Crystal record: CdVO3 (Pnma)

The starting structure is Materials Project mp-556857.

VASP relaxed the atoms and the lattice in PBE+U, with PBE PAW potentials (O, V_pv, Cd), a 520 eV cutoff, Gaussian smearing of 0.05 eV, U = 3.25 eV on V d and 2×6×4 k-points along the computed cell's own vectors. r2SCAN was run once at that geometry, with no U, from the same starting spins. The spins are collinear and spin–orbit coupling is left out, so no moment has an orbital part. An atom's moment is the part within a sphere round it, so the atoms' moments needn't add up to the cell's. In a test, such moments on V to Ni lay typically 0.2 to 0.4 μB from measured ordered moments. In a test, a search of spin orders like the one below ended with antiparallel spins for three in four known antiferromagnets, and with parallel ones for seven in eight ferromagnets.

Computing times, on virtual CPUs of a shared Intel Xeon server
Method | k-points | Work | Runs | Total CPU time
PBE+U (VASP) | 2×6×4 | 1 cell of 20 atoms, relaxed | 5 | 2.2 h
r2SCAN (VASP) | 2×6×4 | 1 cell of 20 atoms, fixed geometry | 1 | 72 min
A total includes any relaxation, mostly from another method's geometry, and further runs for band edges, spin states, other properties or references, whose cells and meshes can differ.

The PBE+U formation energy is against the pure elements, each relaxed by the same method but with no U on V. It includes the fitted corrections of Wang et al. (2021) that the Materials Project uses: −0.687 eV for each O and −1.700 eV for each V. In a test on known compounds, such values lay typically 0.05 eV per atom from measured enthalpies, and over 0.18 in one case of ten. It doesn't show whether the crystal is stable against other compounds.

Net spin moment of the 20-atom cell: PBE+U gives 4.00 μB, r2SCAN gives 4.00 μB
Formation energy: PBE+U gives −2.079 eV/atom
Volume: PBE+U gives 14.23 Å³ per atom

In PBE+U the state given has parallel spins, and a gap at the computed k-points. Its spins started with sizes of 3 μB on V. The crystal was first relaxed from a start with parallel spins, and two other patterns of signs were then tried at that geometry. The first state is the one given. The nearest other had antiparallel spins that cancel, and lay within 1 meV per atom of V of it, above or below. So small a difference leaves the true order open. The relaxation kept the symmetry of the atoms and their starting spins. Any distortions of under 0.02 Å were then averaged out.

The crystal is orthorhombic (Pnma). Its 20-atom cell in JSON:
{"lattice_angstrom": [[14.6469, 0.0, 0.0], [0.0, 3.6268, 0.0], [0.0, 0.0, 5.3561]], "species": ["O", "O", "O", "O", "O", "O", "O", "O", "O", "O", "O", "O", "V", "V", "V", "V", "Cd", "Cd", "Cd", "Cd"], "fractional": [[0.1924, 0.25, 0.8782], [0.3861, 0.75, 0.8799], [0.5553, 0.75, 0.5489], [0.0553, 0.75, 0.9511], [0.4447, 0.25, 0.4511], [0.8076, 0.75, 0.1218], [0.1139, 0.25, 0.3799], [0.9447, 0.25, 0.0489], [0.6924, 0.25, 0.6218], [0.6139, 0.25, 0.1201], [0.3076, 0.75, 0.3782], [0.8861, 0.75, 0.6201], [0.4183, 0.75, 0.5731], [0.9183, 0.75, 0.9269], [0.5817, 0.25, 0.4269], [0.0817, 0.25, 0.0731], [0.1818, 0.75, 0.6198], [0.3182, 0.25, 0.1198], [0.8182, 0.25, 0.3802], [0.6818, 0.75, 0.8802]]}

Spin moments in μB, in the same order of atoms:
PBE+U: 0.00 −0.07 −0.02 −0.02 −0.02 0.00 −0.07 −0.02 0.00 −0.07 0.00 −0.07 1.04 1.04 1.04 1.04 0.01 0.01 0.01 0.01
r2SCAN: 0.00 −0.08 −0.02 −0.02 −0.02 0.00 −0.08 −0.02 0.00 −0.08 0.00 −0.08 1.02 1.02 1.02 1.02 0.01 0.01 0.01 0.01

The measured lattice constant a is 14.301 Å (Onoda and Nishiguchi, 1999), while PBE+U gives 14.647 Å. The measured lattice constant b is 3.598 Å (Onoda and Nishiguchi, 1999), while PBE+U gives 3.627 Å. The measured lattice constant c is 5.204 Å (Onoda and Nishiguchi, 1999), while PBE+U gives 5.356 Å.